Relaxed structures: RbPSe3

In RbPSe3, a fraction x of the P atoms was replaced by As. Every composition used one cell of 10 atoms with 2 of these sites, and the atoms and the lattice relaxed.

RbPSe3 (Immm), relaxed in HSE06 (our DFT code):
{"group": "Immm", "cell": {"a": 7.436, "b": 9.148, "c": 9.84}, "sites": [["P", "4i", 0, 0, 0.3401], ["Rb", "4g", 0, 0.2556, 0], ["Se", "4h", 0, 0.1825, 0.5], ["Se", "8m", 0.2455, 0, 0.2283]]}

RbPSe3 (Immm), relaxed in PBEsol+D3(BJ) (GPAW) (doubtful: it relaxed to a cell whose proportions differ from the given one's by over 8%):
{"group": "Immm", "cell": {"a": 7.028, "b": 7.994, "c": 9.403}, "sites": [["P", "4i", 0, 0, 0.3347], ["Rb", "4g", 0, 0.2679, 0], ["Se", "4h", 0, 0.2134, 0.5], ["Se", "8m", 0.2382, 0.5, 0.2827]]}

RbPSe3 (Immm), relaxed in MS2 (GPAW):
{"group": "Immm", "cell": {"a": 7.369, "b": 8.896, "c": 9.795}, "sites": [["P", "4i", 0, 0, 0.3397], ["Rb", "4g", 0, 0.2589, 0], ["Se", "4h", 0, 0.188, 0.5], ["Se", "8m", 0.2493, 0, 0.227]]}

RbPSe3 (Immm), relaxed in optB88-vdW (SIESTA):
{"group": "Immm", "cell": {"a": 7.338, "b": 8.665, "c": 9.794}, "sites": [["P", "4i", 0, 0, 0.3343], ["Rb", "4g", 0, 0.2637, 0], ["Se", "4h", 0, 0.2018, 0.5], ["Se", "8m", 0.2432, 0.5, 0.28]]}

Rb2AsPSe6 (Imm2), unstable to distortion according to a learned potential, relaxed in PBEsol (our DFT code):
{"group": "Imm2", "cell": {"a": 7.234, "b": 8.515, "c": 9.733}, "sites": [["As", "2a", 0, 0, 0.3345], ["P", "2a", 0, 0, 0.6647], ["Rb", "4d", 0, 0.2606, 0.9979], ["Se", "4c", 0.2308, 0.5, 0.7154], ["Se", "4c", 0.2456, 0.5, 0.2783], ["Se", "4d", 0, 0.2053, 0.5087]]}

Rb2AsPSe6 (Imm2), unstable to distortion according to a learned potential, relaxed in r2SCAN (our DFT code):
{"group": "Imm2", "cell": {"a": 7.407, "b": 8.845, "c": 9.895}, "sites": [["As", "2a", 0, 0, 0.3362], ["P", "2a", 0, 0, 0.6634], ["Rb", "4d", 0, 0.2591, 0.9978], ["Se", "4c", 0.2392, 0.5, 0.7203], ["Se", "4c", 0.2476, 0, 0.7743], ["Se", "4d", 0, 0.1956, 0.5078]]}

Rb2AsPSe6 (Imm2), unstable to distortion according to a learned potential, relaxed in PBEsol+D3(BJ) (GPAW) (doubtful: it relaxed to a cell whose proportions differ from the given one's by over 8%):
{"group": "Imm2", "cell": {"a": 7.082, "b": 7.949, "c": 9.558}, "sites": [["As", "2a", 0, 0, 0.3331], ["P", "2a", 0, 0, 0.6662], ["Rb", "4d", 0, 0.2665, 0.9988], ["Se", "4c", 0.2251, 0.5, 0.711], ["Se", "4c", 0.2395, 0.5, 0.282], ["Se", "4d", 0, 0.2208, 0.5085]]}

Rb2AsPSe6 (Imm2), unstable to distortion according to a learned potential, relaxed in MS2 (GPAW):
{"group": "Imm2", "cell": {"a": 7.413, "b": 8.878, "c": 9.914}, "sites": [["As", "2a", 0, 0, 0.337], ["P", "2a", 0, 0, 0.6616], ["Rb", "4d", 0, 0.2578, 0.998], ["Se", "4c", 0.2378, 0.5, 0.7215], ["Se", "4c", 0.2481, 0, 0.7732], ["Se", "4d", 0, 0.1935, 0.508]]}

Rb2AsPSe6 (Imm2), unstable to distortion according to a learned potential, relaxed in optB88-vdW (SIESTA):
{"group": "Imm2", "cell": {"a": 7.404, "b": 8.617, "c": 9.957}, "sites": [["As", "2a", 0, 0, 0.3329], ["P", "2a", 0, 0, 0.6671], ["Rb", "4d", 0, 0.2625, 0.9978], ["Se", "4c", 0.2296, 0.5, 0.7125], ["Se", "4c", 0.2451, 0.5, 0.2801], ["Se", "4d", 0, 0.2093, 0.5096]]}

RbAsSe3 (Immm), unstable to distortion according to a learned potential, relaxed in PBEsol (our DFT code):
{"group": "Immm", "cell": {"a": 7.247, "b": 8.436, "c": 9.85}, "sites": [["As", "4i", 0, 0, 0.3334], ["Rb", "4g", 0, 0.26, 0], ["Se", "4h", 0, 0.2142, 0.5], ["Se", "8m", 0.2312, 0.5, 0.2852]]}

RbAsSe3 (Immm), unstable to distortion according to a learned potential, relaxed in r2SCAN (our DFT code):
{"group": "Immm", "cell": {"a": 7.452, "b": 8.824, "c": 10.016}, "sites": [["As", "4i", 0, 0, 0.3348], ["Rb", "4g", 0, 0.258, 0], ["Se", "4h", 0, 0.2017, 0.5], ["Se", "8m", 0.2405, 0.5, 0.2798]]}

RbAsSe3 (Immm), unstable to distortion according to a learned potential, relaxed in MS2 (GPAW):
{"group": "Immm", "cell": {"a": 7.446, "b": 8.844, "c": 10.027}, "sites": [["As", "4i", 0, 0, 0.3359], ["Rb", "4g", 0, 0.2565, 0], ["Se", "4h", 0, 0.2001, 0.5], ["Se", "8m", 0.2388, 0.5, 0.2787]]}

RbAsSe3 (Immm), unstable to distortion according to a learned potential, relaxed in optB88-vdW (SIESTA):
{"group": "Immm", "cell": {"a": 7.448, "b": 8.575, "c": 10.099}, "sites": [["As", "4i", 0, 0, 0.3319], ["Rb", "4g", 0, 0.2614, 0], ["Se", "4h", 0, 0.2183, 0.5], ["Se", "8m", 0.2309, 0.5, 0.2876]]}
